Relaxed structures: CsRbHgTe

In CsRbHgTe, a fraction x of the Hg atoms was replaced by Zn. Every composition used one cell of 12 atoms with 3 of these sites, and the atoms and the lattice relaxed.

CsRbHgTe (I-4m2), relaxed in r2SCAN:
{"group": "I-4m2", "cell": {"a": 6.239, "c": 8.825}, "sites": [["Cs", "2b", 0, 0, 0.5], ["Hg", "2d", 0, 0.5, 0.75], ["Rb", "2a", 0, 0, 0], ["Te", "2c", 0, 0.5, 0.25]]}

CsRbHgTe (I-4m2), relaxed in PBEsol:
{"group": "I-4m2", "cell": {"a": 6.112, "c": 8.647}, "sites": [["Cs", "2a", 0, 0, 0], ["Hg", "2c", 0, 0.5, 0.25], ["Rb", "2b", 0, 0, 0.5], ["Te", "2d", 0, 0.5, 0.75]]}

Cs3Rb3ZnHg2Te3 (Imm2), relaxed in PBEsol:
{"group": "Imm2", "cell": {"a": 6.104, "b": 18.306, "c": 8.636}, "sites": [["Cs", "2a", 0, 0, 0.9987], ["Cs", "4d", 0, 0.3339, 0.0006], ["Hg", "4d", 0, 0.1666, 0.2497], ["Rb", "2a", 0, 0, 0.5005], ["Rb", "4d", 0, 0.3334, 0.4998], ["Te", "2b", 0, 0.5, 0.7489], ["Te", "4d", 0, 0.1667, 0.7502], ["Zn", "2b", 0, 0.5, 0.2514]]}

Cs3Rb3Zn2HgTe3 (Imm2), relaxed in PBEsol:
{"group": "Imm2", "cell": {"a": 6.094, "b": 18.281, "c": 8.622}, "sites": [["Cs", "2a", 0, 0, 0.9988], ["Cs", "4d", 0, 0.3328, 0.0006], ["Hg", "2b", 0, 0.5, 0.7507], ["Rb", "2a", 0, 0, 0.5006], ["Rb", "4d", 0, 0.3332, 0.4997], ["Te", "2b", 0, 0.5, 0.2495], ["Te", "4d", 0, 0.1667, 0.2503], ["Zn", "4d", 0, 0.1668, 0.7496]]}

CsRbZnTe (I-4m2), relaxed in r2SCAN (doubtful: two programs disagree under PBEsol):
{"group": "I-4m2", "cell": {"a": 6.229, "c": 8.811}, "sites": [["Cs", "2b", 0, 0, 0.5], ["Rb", "2a", 0, 0, 0], ["Te", "2c", 0, 0.5, 0.25], ["Zn", "2d", 0, 0.5, 0.75]]}

CsRbZnTe (started in I-4m2), relaxed in PBEsol (doubtful: two programs disagree under PBEsol):
{"group": "Imm2", "cell": {"a": 6.083, "b": 6.084, "c": 8.61}, "sites": [["Cs", "2a", 0, 0, 0], ["Rb", "2a", 0, 0, 0.5], ["Te", "2b", 0, 0.5, 0.25], ["Zn", "2b", 0, 0.5, 0.7501]]}
